Relaxed structures: Fe3Pt2Ni3

In Fe3Pt2Ni3, every Ni atom was replaced by Mn, Co or Pd. Each began in the structure of Fe3Pt2Ni3, and the atoms and the lattice relaxed within its symmetry.

Fe3Pt2Ni3 (P-4m2), spin-polarized, relaxed in r2SCAN (VASP):
{"group": "P-4m2", "cell": {"a": 3.675, "c": 7.393}, "sites": [["Fe", "1c", 0.5, 0.5, 0.5], ["Fe", "2g", 0, 0.5, 0.7581], ["Ni", "1b", 0.5, 0.5, 0], ["Ni", "2g", 0, 0.5, 0.2508], ["Pt", "1a", 0, 0, 0], ["Pt", "1d", 0, 0, 0.5]]}

Fe3Pt2Ni3 (P-4m2), spin-polarized, relaxed in PBEsol (VASP):
{"group": "P-4m2", "cell": {"a": 3.643, "c": 7.272}, "sites": [["Fe", "1c", 0.5, 0.5, 0.5], ["Fe", "2g", 0, 0.5, 0.7555], ["Ni", "1b", 0.5, 0.5, 0], ["Ni", "2g", 0, 0.5, 0.2515], ["Pt", "1a", 0, 0, 0], ["Pt", "1d", 0, 0, 0.5]]}

Fe3Pt2Co3 (P-4m2), spin-polarized, relaxed in r2SCAN (VASP):
{"group": "P-4m2", "cell": {"a": 3.645, "c": 7.588}, "sites": [["Co", "1b", 0.5, 0.5, 0], ["Co", "2g", 0, 0.5, 0.2447], ["Fe", "1c", 0.5, 0.5, 0.5], ["Fe", "2g", 0, 0.5, 0.7574], ["Pt", "1a", 0, 0, 0], ["Pt", "1d", 0, 0, 0.5]]}

Fe3Pt2Co3 (P-4m2), spin-polarized, relaxed in PBEsol (VASP):
{"group": "P-4m2", "cell": {"a": 3.621, "c": 7.354}, "sites": [["Co", "1b", 0.5, 0.5, 0], ["Co", "2g", 0, 0.5, 0.2477], ["Fe", "1c", 0.5, 0.5, 0.5], ["Fe", "2g", 0, 0.5, 0.7544], ["Pt", "1a", 0, 0, 0], ["Pt", "1d", 0, 0, 0.5]]}

Fe3Pt2Pd3 (P-4m2), spin-polarized, relaxed in r2SCAN (VASP):
{"group": "P-4m2", "cell": {"a": 3.83, "c": 7.735}, "sites": [["Fe", "1c", 0.5, 0.5, 0.5], ["Fe", "2g", 0, 0.5, 0.7533], ["Pd", "1b", 0.5, 0.5, 0], ["Pd", "2g", 0, 0.5, 0.2568], ["Pt", "1a", 0, 0, 0], ["Pt", "1d", 0, 0, 0.5]]}

Fe3Pt2Pd3 (P-4m2), held on the lattice of Fe3Pt2Ni3, spin-polarized, relaxed in r2SCAN (VASP):
{"group": "P-4m2", "cell": {"a": 3.675, "c": 7.393}, "sites": [["Fe", "1c", 0.5, 0.5, 0.5], ["Fe", "2g", 0, 0.5, 0.7496], ["Pd", "1b", 0.5, 0.5, 0], ["Pd", "2g", 0, 0.5, 0.2563], ["Pt", "1a", 0, 0, 0], ["Pt", "1d", 0, 0, 0.5]]}

Fe3Pt2Pd3 (P-4m2), held on the lattice of Fe3Pt2Ni3, spin-polarized, relaxed in PBEsol (VASP):
{"group": "P-4m2", "cell": {"a": 3.643, "c": 7.272}, "sites": [["Fe", "1c", 0.5, 0.5, 0.5], ["Fe", "2g", 0, 0.5, 0.7464], ["Pd", "1b", 0.5, 0.5, 0], ["Pd", "2g", 0, 0.5, 0.2564], ["Pt", "1a", 0, 0, 0], ["Pt", "1d", 0, 0, 0.5]]}
